Relaxed structures: MgHg2

Films of MgHg2 with (110) faces were cut to different thicknesses. Each has the bulk's composition, and bare surfaces. The in-plane lattice was held at the bulk's, and all atoms relaxed.

MgHg2 (I4/mmm), relaxed in PBE (VASP):
{"group": "I4/mmm", "cell": {"a": 3.91, "c": 8.955}, "sites": [["Hg", "4e", 0, 0, 0.3333], ["Mg", "2a", 0, 0, 0]]}

The (110) surface of MgHg2 (I4/mmm), 5.5 Å film, relaxed in PBE (VASP):
6
Lattice="5.262 0 0 -2.3572 4.7045 0 0 0 15.7645" pbc="T T F"
Hg 3.976 0.794 6.321
Hg -1.071 3.91 6.321
Mg 1.452 2.352 6.695
Mg 0 0 9.07
Hg 2.739 1.558 9.443
Hg 0.166 3.146 9.443

The (110) surface of MgHg2 (I4/mmm), 8.3 Å film, relaxed in PBE (VASP):
9
Lattice="5.262 0 0 -2.3572 4.7045 0 0 0 18.529" pbc="T T F"
Hg 3.981 0.791 6.279
Hg -1.076 3.913 6.279
Mg 1.452 2.352 6.605
Mg 0 0 9.264
Hg 2.741 1.556 9.264
Hg 0.163 3.148 9.264
Mg 1.452 2.352 11.924
Hg 3.981 0.791 12.25
Hg -1.076 3.913 12.25

The (110) surface of MgHg2 (I4/mmm), 11.1 Å film, relaxed in PBE (VASP):
12
Lattice="5.262 0 0 -2.3572 4.7045 0 0 0 21.2934" pbc="T T F"
Hg 3.975 0.794 6.281
Hg -1.071 3.91 6.281
Mg 1.452 2.352 6.62
Mg 0 0 9.219
Hg 2.736 1.559 9.251
Hg 0.168 3.145 9.251
Hg 3.978 0.793 12.042
Hg -1.073 3.912 12.042
Mg 1.452 2.352 12.075
Mg 0 0 14.673
Hg 2.739 1.558 15.013
Hg 0.166 3.147 15.013

The (110) surface of MgHg2 (I4/mmm), 13.8 Å film, relaxed in PBE (VASP):
15
Lattice="5.262 0 0 -2.3572 4.7045 0 0 0 24.0579" pbc="T T F"
Hg 3.975 0.795 6.308
Hg -1.07 3.91 6.308
Mg 1.452 2.352 6.625
Mg 0 0 9.211
Hg 2.733 1.562 9.272
Hg 0.172 3.143 9.272
Hg 4 0.779 12.029
Mg 1.452 2.352 12.029
Hg -1.096 3.926 12.029
Mg 0 0 14.847
Hg 2.733 1.562 14.786
Hg 0.172 3.143 14.786
Mg 1.452 2.352 17.433
Hg 3.975 0.795 17.75
Hg -1.07 3.91 17.75
